Crystal record: ZrTi2Co6Sn3 (Immm)

ZrTi2Co6Sn3 was modelled from ZrCo2Sn (Fm-3m) by replacing 66.7% of the Zr by Ti in an ordered pattern.

The geometry is from r2SCAN (500 eV cutoff) under symmetry constraints. Values from PBEsol and the machine-learned potential PET-OMat-S follow a separate relaxation.

Computing times, on virtual CPUs of a shared AMD EPYC server
Method | k-points | One run
r2SCAN | 7×7×7 | 3.2 min on 2 CPUs
PBEsol | 7×7×7 | 2.2 min on 1 CPU
r2SCAN+rVV10 | 7×7×7 | 3 min on 6 CPUs
PET-OMat-S | n/a | under 1 s on 1 CPU
PBEsol+DMFT (w2dynamics) | 8×8×8 | not given
One run is the wall time to compute the 12-atom cell from scratch, at fixed geometry with those k-points, plus any analysis of its bands, orbitals and charges, which differs between methods. DMFT's k-points and times are for primitive cells, which can have fewer atoms, and one run covers its bands and all the iterations of its loop.

r2SCAN tends to overstate a metal's moments. Bulk ZrTi2Co6Sn3 was computed with parallel spins. At its relaxed geometry under PBEsol, one antiparallel start ends about 25 meV per magnetic atom higher, and no other order was tried.

data_ZrTi2Co6Sn3
_symmetry_space_group_name_H-M 'Immm'
_symmetry_Int_Tables_number 71
_cell_length_a 4.331
_cell_length_b 6.136
_cell_length_c 12.996
_cell_angle_alpha 90
_cell_angle_beta 90
_cell_angle_gamma 90
loop_
_atom_site_label
_atom_site_fract_x
_atom_site_fract_y
_atom_site_fract_z
Co1 0 0.255 0.1698
Co2 0 0.2391 0.5
Ti1 0 0 0.3326
Zr1 0 0 0
Sn1 0.5 0 0.1668
Sn2 0 0.5 0

At 0 K, r2SCAN finds no imaginary vibration at the zone centre. Its r2SCAN energy of mixing from ZrCo2Sn and TiCo2Sn in the Fm-3m structure is +10 meV/atom.

Method | Formation energy (eV/atom) | Spin moment per atom (μB) | Volume per atom (Å³) | Bulk modulus (GPa)
r2SCAN | −0.391 | 0.50 | 14.39 | n/a
PBEsol | −0.415 | 0.50 | 14.02 | 181
PET-OMat-S | −0.378 | n/a | 14.59 | 150

It has no band gap in r2SCAN, and the states at the Fermi level are mainly Co d and Ti d. The hybrid HISS in a DFT program has no result, as its electronic state failed the program's own checks. Dynamical mean-field theory (PBEsol+DMFT in w2dynamics; U = 7.3 eV and J = 0.88 eV on Co d; U = 3.7 eV and J = 0.57 eV on Ti d) describes the paramagnet at 600 K. Such results depend on U and J. The paramagnet is a metal whose quasiparticles are damped, so its mass enhancement is rough. It has a mass enhancement of 2.1 and no large unscreened d moment.